Relaxed structures from a DFT study of interstitial P in WS2 (P63/mmc)

They can include metastable forms and reference structures, such as a clean host or a free molecule. Learned potentials proposed many of the starting structures, and made any amorphous part.

A periodic cell (PS36W18, charge -3), relaxed in HSE06:
55
Lattice="9.5115 0 0 4.7557 8.2372 0 0 0 12.4942" pbc="T T T"
P 4.749 8.226 0.001
S 4.75 6.475 1.646
S 1.571 0.912 1.682
S 4.76 0.942 1.707
S 7.945 0.905 1.681
S 3.197 3.662 1.711
S 6.327 3.658 1.716
S 9.515 3.651 1.695
S 7.919 6.413 1.69
S 11.103 6.413 1.696
W 7.918 4.566 3.237
W 11.103 4.56 3.234
W 9.501 7.338 3.229
W 3.158 1.827 3.287
W 6.341 1.836 3.297
W 9.509 1.819 3.26
W 4.764 4.583 3.301
W 6.323 7.326 3.252
W 12.688 7.324 3.255
S 1.577 0.909 4.814
S 4.753 0.912 4.807
S 7.933 0.913 4.812
S 3.169 3.668 4.805
S 6.358 3.672 4.811
S 9.516 3.675 4.783
S 4.757 6.423 4.812
S 7.939 6.404 4.773
S 11.075 6.399 4.773
S 3.19 1.837 7.714
S 6.328 1.831 7.715
S 9.509 1.815 7.679
S 4.751 4.561 7.705
S 7.91 4.566 7.68
S 11.098 4.569 7.683
S 6.332 7.322 7.675
S 9.513 7.321 7.68
S 12.69 7.327 7.669
W 1.581 0.909 9.232
W 7.939 0.905 9.235
W 9.505 3.657 9.195
W 4.755 6.418 9.228
W 7.923 6.403 9.193
W 11.112 6.412 9.198
W 4.766 0.896 9.257
W 3.164 3.678 9.253
W 6.348 3.669 9.252
S 3.164 1.823 10.79
S 6.346 1.822 10.796
S 9.516 1.786 10.815
S 4.751 4.585 10.793
S 7.938 4.583 10.773
S 11.073 4.58 10.779
S 6.32 7.332 10.807
S 9.509 7.294 10.782
S 12.704 7.33 10.819

A periodic cell (PS36W18, charge -2, net moment 1 μB), relaxed in HSE06:
55
Lattice="9.5115 0 0 4.7557 8.2372 0 0 0 12.4942" pbc="T T T"
P 4.75 8.228 0.002
S 1.598 0.929 1.708
S 4.754 0.939 1.703
S 7.956 0.9 1.672
S 3.186 3.658 1.703
S 6.324 3.654 1.699
S 9.511 3.651 1.689
S 7.917 6.413 1.685
S 11.093 6.409 1.686
S 4.753 6.464 1.66
W 7.913 4.567 3.225
W 11.094 4.563 3.23
W 9.498 7.33 3.228
W 12.68 7.324 3.241
W 3.171 1.837 3.293
W 6.344 1.831 3.275
W 9.52 1.823 3.257
W 4.756 4.58 3.275
W 6.337 7.335 3.252
S 1.586 0.915 4.817
S 4.765 0.905 4.803
S 7.934 0.912 4.797
S 3.164 3.682 4.802
S 6.343 3.664 4.792
S 9.507 3.676 4.778
S 4.755 6.421 4.793
S 7.935 6.399 4.772
S 11.075 6.399 4.77
S 3.19 1.837 7.717
S 6.332 1.837 7.716
S 9.511 1.817 7.696
S 4.759 4.561 7.71
S 7.923 4.572 7.696
S 11.103 4.555 7.685
S 6.332 7.325 7.691
S 9.502 7.331 7.684
S 12.682 7.322 7.669
W 1.587 0.913 9.248
W 7.93 0.9 9.237
W 9.511 3.658 9.215
W 4.746 6.415 9.23
W 7.923 6.406 9.213
W 11.096 6.401 9.193
W 4.769 0.906 9.259
W 3.173 3.674 9.257
W 6.353 3.67 9.262
S 3.174 1.827 10.801
S 6.349 1.823 10.802
S 9.513 1.784 10.819
S 4.755 4.586 10.799
S 7.942 4.585 10.789
S 11.082 4.582 10.784
S 6.312 7.335 10.814
S 9.513 7.298 10.785
S 12.671 7.309 10.783

A periodic cell (PS36W18, charge +1), relaxed in DD-RSH-CAM:
55
Lattice="9.5115 0 0 4.7557 8.2372 0 0 0 12.4942" pbc="T T T"
S 9.511 3.663 1.439
S 1.593 0.907 1.478
S 4.754 0.907 1.498
S 7.919 0.904 1.479
S 3.195 3.644 1.471
S 6.317 3.641 1.471
S 4.757 6.398 1.496
S 7.921 6.428 1.468
S 11.104 6.426 1.468
W 3.163 1.82 3.037
W 6.337 1.818 3.037
W 9.505 1.819 3.001
W 4.753 4.562 3.036
W 7.895 4.587 2.976
W 11.118 4.585 2.977
W 6.336 7.317 3.035
W 9.507 7.307 3.034
W 12.679 7.313 3.035
S 9.51 3.721 4.423
S 1.575 0.917 4.579
S 4.755 0.905 4.588
S 7.935 0.913 4.577
S 3.161 3.661 4.576
S 6.354 3.66 4.575
S 4.758 6.399 4.589
S 7.921 6.393 4.573
S 11.102 6.391 4.574
S 9.505 2.82 6.801
S 4.756 4.556 7.947
S 7.834 4.647 7.936
S 11.184 4.651 7.946
S 3.167 1.789 7.963
S 6.333 1.782 7.964
S 6.351 7.271 7.961
S 9.509 7.302 7.97
S 12.67 7.282 7.97
P 9.514 1.461 8.16
W 9.516 3.647 9.372
W 4.751 0.903 9.521
W 3.182 3.636 9.491
W 6.342 3.628 9.489
W 4.76 6.382 9.52
W 7.917 6.388 9.524
W 11.109 6.394 9.53
W 1.682 0.816 9.581
W 7.837 0.832 9.587
S 9.515 1.816 11.019
S 4.761 4.538 11.041
S 7.957 4.513 11.004
S 11.063 4.515 11.006
S 3.198 1.841 11.092
S 6.298 1.836 11.094
S 6.343 7.232 11.11
S 12.683 7.245 11.109
S 9.506 7.292 11.071

A periodic cell (PS36W18, net moment 1 μB), relaxed in DD-RSH-CAM:
55
Lattice="9.5115 0 0 4.7557 8.2372 0 0 0 12.4942" pbc="T T T"
S 1.597 0.905 1.428
S 4.755 0.897 1.443
S 7.918 0.902 1.427
S 3.182 3.66 1.446
S 6.329 3.657 1.441
S 9.515 3.664 1.43
S 4.751 6.387 1.442
S 7.938 6.405 1.433
S 11.088 6.401 1.444
W 3.179 1.826 2.98
W 6.328 1.817 2.976
W 9.503 1.815 2.962
W 4.752 4.564 3.004
W 7.911 4.579 2.969
W 11.103 4.571 2.982
W 6.343 7.291 2.969
W 9.507 7.309 3.002
W 12.672 7.302 2.978
S 1.618 0.871 4.466
S 4.761 0.914 4.545
S 7.899 0.891 4.49
S 6.348 3.651 4.542
S 9.496 3.703 4.473
S 4.758 6.405 4.542
S 7.921 6.395 4.542
S 11.104 6.398 4.546
S 3.171 3.653 4.55
S 9.731 1.935 6.388
S 3.147 1.811 8.011
S 6.346 1.808 8
S 4.743 4.573 7.985
S 7.933 4.569 8.005
S 11.07 4.57 8.008
S 6.336 7.342 8.008
S 9.494 7.314 7.997
S 12.665 7.341 8
P 9.486 1.817 8.277
W 4.75 0.924 9.547
W 3.164 3.659 9.54
W 6.337 3.655 9.534
W 4.747 6.416 9.536
W 7.904 6.399 9.547
W 11.099 6.403 9.546
W 1.655 0.884 9.635
W 7.852 0.874 9.627
W 9.516 3.745 9.629
S 9.501 1.831 11.121
S 3.209 1.855 11.129
S 6.288 1.853 11.12
S 4.75 4.576 11.066
S 7.87 4.592 11.117
S 11.135 4.598 11.126
S 6.328 7.268 11.122
S 9.499 7.315 11.079
S 12.672 7.267 11.121

A periodic cell (PS36W18, charge -1), relaxed in DD-RSH-CAM:
55
Lattice="9.5115 0 0 4.7557 8.2372 0 0 0 12.4942" pbc="T T T"
S 1.594 0.904 1.413
S 4.754 0.895 1.423
S 7.917 0.902 1.414
S 3.183 3.662 1.431
S 6.33 3.659 1.431
S 9.513 3.661 1.412
S 4.754 6.387 1.431
S 7.935 6.403 1.422
S 11.085 6.403 1.424
W 3.177 1.819 2.958
W 6.324 1.816 2.959
W 9.506 1.817 2.952
W 4.753 4.565 2.987
W 7.919 4.575 2.956
W 11.096 4.573 2.959
W 6.345 7.299 2.957
W 9.505 7.309 2.984
W 12.669 7.299 2.96
S 1.625 0.881 4.46
S 4.755 0.911 4.53
S 7.89 0.885 4.466
S 3.165 3.649 4.53
S 6.35 3.647 4.528
S 9.51 3.7 4.462
S 4.756 6.407 4.527
S 7.921 6.394 4.528
S 11.099 6.396 4.529
S 9.537 1.845 6.408
S 3.137 1.81 8.022
S 6.367 1.807 8.019
S 4.756 4.579 7.991
S 7.952 4.562 8.022
S 11.063 4.56 8.023
S 9.502 7.317 8.011
S 6.339 7.357 8.022
S 12.675 7.358 8.019
P 9.516 1.836 8.294
W 3.176 3.666 9.544
W 6.345 3.66 9.545
W 4.755 6.418 9.546
W 4.757 0.931 9.555
W 7.907 6.399 9.559
W 11.112 6.404 9.555
W 1.654 0.881 9.665
W 7.869 0.885 9.658
W 9.512 3.744 9.664
S 3.223 1.867 11.135
S 6.289 1.859 11.133
S 4.756 4.578 11.074
S 7.864 4.6 11.134
S 11.155 4.602 11.133
S 6.331 7.261 11.136
S 9.506 7.318 11.083
S 12.681 7.266 11.133
S 9.51 1.833 11.153

A periodic cell (PS36W18, charge -3), relaxed in DD-RSH-CAM:
55
Lattice="9.5115 0 0 4.7557 8.2372 0 0 0 12.4942" pbc="T T T"
P 4.749 8.226 0.001
S 4.75 6.475 1.647
S 1.571 0.911 1.681
S 4.76 0.942 1.702
S 7.946 0.903 1.681
S 3.197 3.663 1.707
S 6.327 3.658 1.713
S 9.516 3.651 1.692
S 7.919 6.414 1.688
S 11.104 6.414 1.693
W 7.919 4.567 3.236
W 11.102 4.561 3.233
W 9.501 7.338 3.227
W 3.159 1.828 3.285
W 6.342 1.836 3.295
W 9.509 1.82 3.263
W 4.764 4.582 3.299
W 6.325 7.325 3.255
W 12.688 7.324 3.258
S 1.579 0.91 4.816
S 4.753 0.913 4.808
S 7.933 0.914 4.814
S 3.169 3.669 4.806
S 6.359 3.672 4.812
S 9.516 3.677 4.785
S 4.757 6.422 4.814
S 7.941 6.404 4.775
S 11.074 6.399 4.776
S 3.191 1.837 7.711
S 6.326 1.831 7.713
S 9.509 1.816 7.676
S 4.751 4.559 7.703
S 7.909 4.566 7.679
S 11.098 4.569 7.682
S 6.332 7.32 7.672
S 9.513 7.321 7.679
S 12.689 7.326 7.668
W 1.581 0.909 9.228
W 7.938 0.906 9.232
W 9.505 3.658 9.196
W 4.755 6.417 9.226
W 7.923 6.403 9.194
W 11.112 6.411 9.2
W 4.766 0.895 9.258
W 3.164 3.677 9.254
W 6.348 3.669 9.254
S 3.163 1.822 10.793
S 6.346 1.821 10.799
S 9.516 1.784 10.815
S 4.75 4.585 10.796
S 7.937 4.583 10.777
S 11.073 4.579 10.783
S 6.319 7.332 10.807
S 9.509 7.294 10.786
S 12.704 7.33 10.819

A periodic cell (PS36W18, charge -2, net moment 1 μB), relaxed in DD-RSH-CAM:
55
Lattice="9.5115 0 0 4.7557 8.2372 0 0 0 12.4942" pbc="T T T"
P 4.75 8.228 0.002
S 1.597 0.929 1.706
S 4.755 0.939 1.698
S 7.957 0.901 1.671
S 3.187 3.658 1.699
S 6.325 3.654 1.695
S 9.512 3.652 1.686
S 7.917 6.414 1.682
S 11.094 6.41 1.683
S 4.753 6.464 1.659
W 7.913 4.568 3.224
W 11.094 4.564 3.228
W 9.498 7.33 3.226
W 12.679 7.324 3.242
W 3.171 1.837 3.291
W 6.343 1.831 3.274
W 9.52 1.824 3.259
W 4.757 4.579 3.273
W 6.338 7.335 3.252
S 1.586 0.916 4.819
S 4.765 0.906 4.803
S 7.934 0.913 4.798
S 3.164 3.683 4.803
S 6.344 3.665 4.793
S 9.508 3.678 4.78
S 4.756 6.42 4.794
S 7.936 6.399 4.774
S 11.075 6.399 4.772
S 3.191 1.837 7.716
S 6.331 1.837 7.714
S 9.511 1.817 7.694
S 4.759 4.559 7.708
S 7.923 4.572 7.695
S 11.103 4.555 7.685
S 6.332 7.324 7.689
S 9.502 7.33 7.683
S 12.681 7.322 7.667
W 1.588 0.913 9.247
W 7.929 0.901 9.236
W 9.511 3.659 9.216
W 4.746 6.413 9.229
W 7.923 6.406 9.214
W 11.097 6.401 9.195
W 4.768 0.906 9.261
W 3.172 3.673 9.259
W 6.353 3.669 9.264
S 3.172 1.827 10.805
S 6.349 1.823 10.806
S 9.513 1.783 10.82
S 4.755 4.586 10.802
S 7.941 4.584 10.793
S 11.081 4.581 10.789
S 6.311 7.334 10.816
S 9.513 7.298 10.79
S 12.671 7.309 10.784
